Relaxed structures: W2TiVO8

Films of W2TiVO8 with (010) faces were cut to different thicknesses. Each has the bulk's composition, and bare surfaces. Indices refer to the conventional cell of the ordered crystal (Cmmm). The in-plane lattice was held at the bulk's, and all atoms relaxed.

The (010) surface of W2TiVO8 (Cmmm), 3.4 Å film, relaxed in PBE (VASP) (doubtful):
12
Lattice="5.7051 0 0 0 6.6752 0 0 0 16.046" pbc="T T F"
O 0 0 6.724
O 2.853 0 6.722
W 1.43 0 8.023
W 4.275 0 8.023
O 1.448 2.018 8.023
O 4.257 2.018 8.023
Ti 0 3.338 8.023
V 2.853 3.338 8.023
O 1.448 4.657 8.023
O 4.257 4.657 8.023
O 0 0 9.322
O 2.853 0 9.324

The (010) surface of W2TiVO8 (Cmmm), 6.9 Å film, relaxed in PBE (VASP) (doubtful):
24
Lattice="5.7051 0 0 0 6.6752 0 0 0 19.4791" pbc="T T F"
O 2.853 0 6.306
O 0 0 6.593
W 1.561 0 7.774
W 4.144 0 7.774
O 1.454 2.016 7.96
O 4.251 2.016 7.96
O 1.454 4.66 7.96
O 4.251 4.66 7.96
V 2.853 3.338 8.311
Ti 0 3.338 8.388
O 0 0 9.252
O 2.853 0 9.366
O 2.853 3.338 10.113
O 0 3.338 10.227
Ti 0 0 11.091
V 2.853 0 11.168
O 1.454 1.322 11.519
O 4.251 1.322 11.519
O 1.454 5.353 11.519
O 4.251 5.353 11.519
W 1.561 3.338 11.705
W 4.144 3.338 11.705
O 0 3.338 12.886
O 2.853 3.338 13.173

The (010) surface of W2TiVO8 (Cmmm), 10.3 Å film, relaxed in PBE (VASP) (doubtful):
36
Lattice="5.7051 0 0 0 6.6752 0 0 0 22.9121" pbc="T T F"
O 0 0 6.609
O 2.853 0 6.596
W 1.433 0 7.922
W 4.272 0 7.922
O 1.435 2.005 7.894
O 4.27 2.005 7.894
O 1.435 4.671 7.894
O 4.27 4.671 7.894
V 2.853 3.338 8.092
Ti 0 3.338 8.258
O 0 0 9.376
O 2.853 0 9.379
O 2.853 3.338 9.902
O 0 3.338 10.11
Ti 0 0 11.456
V 2.853 0 11.456
O 1.464 1.353 11.456
O 4.241 1.353 11.456
W 1.589 3.338 11.456
W 4.117 3.338 11.456
O 1.464 5.322 11.456
O 4.241 5.322 11.456
O 0 3.338 12.802
O 2.853 3.338 13.01
O 0 0 13.537
O 2.853 0 13.533
Ti 0 3.338 14.654
V 2.853 3.338 14.82
W 1.433 0 14.99
W 4.272 0 14.99
O 1.435 2.005 15.018
O 4.27 2.005 15.018
O 1.435 4.671 15.018
O 4.27 4.671 15.018
O 0 0 16.303
O 2.853 0 16.317
